Relaxed structures: Ru3Co3Ni

A uniaxial stress strained Ru3Co3Ni along [0001]. Positive strain is tensile. The atoms and the rest of the lattice relaxed, so that the only stress is the imposed one.

Ru3Co3Ni (R3m), -1.5% uniaxial strain along [0001], spin-polarized, relaxed in PBEsol (VASP):
{"group": "R3m", "cell": {"a": 2.591, "c": 42.405}, "sites": [["Co", "3a", 0, 0, 0.4285], ["Co", "3a", 0, 0, 0.5688], ["Co", "3a", 0, 0, 0.8578], ["Ni", "3a", 0, 0, 0.7166], ["Ru", "3a", 0, 0, 0.0012], ["Ru", "3a", 0, 0, 0.1427], ["Ru", "3a", 0, 0, 0.2843]]}

Ru3Co3Ni (R3m), +1.5% uniaxial strain along [0001], spin-polarized, relaxed in PBEsol (VASP):
{"group": "R3m", "cell": {"a": 2.577, "c": 43.696}, "sites": [["Co", "3a", 0, 0, 0.4286], ["Co", "3a", 0, 0, 0.569], ["Co", "3a", 0, 0, 0.8579], ["Ni", "3a", 0, 0, 0.7163], ["Ru", "3a", 0, 0, 0.0008], ["Ru", "3a", 0, 0, 0.1428], ["Ru", "3a", 0, 0, 0.2845]]}

Ru3Co3Ni (R3m), +3% uniaxial strain along [0001], spin-polarized, relaxed in PBEsol (VASP):
{"group": "R3m", "cell": {"a": 2.57, "c": 44.342}, "sites": [["Co", "3a", 0, 0, 0.4286], ["Co", "3a", 0, 0, 0.5691], ["Co", "3a", 0, 0, 0.858], ["Ni", "3a", 0, 0, 0.7162], ["Ru", "3a", 0, 0, 0.0007], ["Ru", "3a", 0, 0, 0.1428], ["Ru", "3a", 0, 0, 0.2846]]}

Ru3Co3Ni (R3m), +3% uniaxial strain along [0001], other dimensions held, spin-polarized, relaxed in PBEsol (VASP):
{"group": "R3m", "cell": {"a": 2.584, "c": 44.342}, "sites": [["Co", "3a", 0, 0, 0.142], ["Co", "3a", 0, 0, 0.4309], ["Co", "3a", 0, 0, 0.5714], ["Ni", "3a", 0, 0, 0.2838], ["Ru", "3a", 0, 0, 0.7153], ["Ru", "3a", 0, 0, 0.8573], ["Ru", "3a", 0, 0, 0.9994]]}
